Crystal record: Eu3Co7Ni2Ga6 (Amm2)

The starting structure is that of CeCo3Ga2 (Amm2), with Ce replaced by Eu, and the Co on one of its sites replaced by Ni.

Method
VASP relaxed the atoms and the lattice in PBE+U, with PBE PAW potentials (Co, Ni_pv, Ga_d, Eu), a 520 eV cutoff, Gaussian smearing of 0.1 eV, U = 6 eV on Eu f and 7×4×4 k-points along the computed cell's own vectors. The spins are collinear and spin–orbit coupling is left out, so no moment has an orbital part. An atom's moment is the part within a sphere round it, so the atoms' moments needn't add up to the cell's. In a test, such moments on V to Ni lay typically 0.2 to 0.4 μB from measured ordered moments. In a test, a search of spin orders like the one below ended with antiparallel spins for three in four known antiferromagnets, and with parallel ones for seven in eight ferromagnets.

Computing times, on virtual CPUs of a shared Intel Xeon server
Method | k-points | Work | Runs | Total CPU time
PBE+U (VASP) | 7×4×4 | 1 cell of 18 atoms, relaxed | 5 | 51 h
A total includes any relaxation, mostly from another method's geometry, and further runs for band edges, spin states, other properties or references, whose cells and meshes can differ.

The PBE+U formation energy is against the pure elements, each relaxed by the same method, and has no fitted corrections. In a test on known compounds, such values lay typically 0.05 eV per atom from measured enthalpies, and over 0.18 in one case of ten. It doesn't show whether the crystal is stable against other compounds.

Results
Net spin moment of the 18-atom cell: PBE+U gives 16.08 μB
Formation energy: PBE+U gives −0.219 eV/atom
Volume: PBE+U gives 15.77 Å³ per atom

In PBE+U the state given has antiparallel spins that don't cancel, and no gap or one of under 0.1 eV. Its spins started with sizes of 2.5 μB on Co, 1.5 μB on Ni and 7 μB on Eu. The crystal was first relaxed from a start with the spin of Eu opposed to those of the 3d metals, and one other pattern of signs was then tried at that geometry. The first state is the one given. The other had antiparallel spins that don't cancel, with a net moment of 24.55 μB for this cell, and lay 16 meV per atom of Co or Eu above it. An order that wasn't tried may lie lower. The relaxation kept the symmetry of the atoms and their starting spins. Any distortions of under 0.02 Å were then averaged out.

Structure
The crystal is orthorhombic (Amm2). Its 18-atom cell in POSCAR format:
Eu3Co7Ni2Ga6
1.0
4.0665 0 0
0 7.853 4.4453
0 -7.853 4.4453
Co Ni Ga Eu
7 2 6 3
Direct
0 0.1761 0.82
0 0.6464 0.8223
0 0.82 0.1761
0 0.8223 0.6464
0.5 0.2965 0.2965
0.5 0.9971 0.7075
0.5 0.7075 0.9971
0 0.1754 0.3681
0 0.3681 0.1754
0 0.4869 0.4869
0 0.9938 0.5049
0 0.5049 0.9938
0.5 0.7237 0.7237
0.5 0.002 0.2722
0.5 0.2722 0.002
0.5 0.3335 0.6687
0.5 0.6687 0.3335
0 0.0049 0.0049

Spin moments in μB, in the same order of atoms:
PBE+U: −0.59 −0.80 −0.59 −0.80 −0.54 −1.31 −1.31 −0.01 −0.01 0.04 0.05 0.05 0.04 0.03 0.03 6.72 6.72 6.71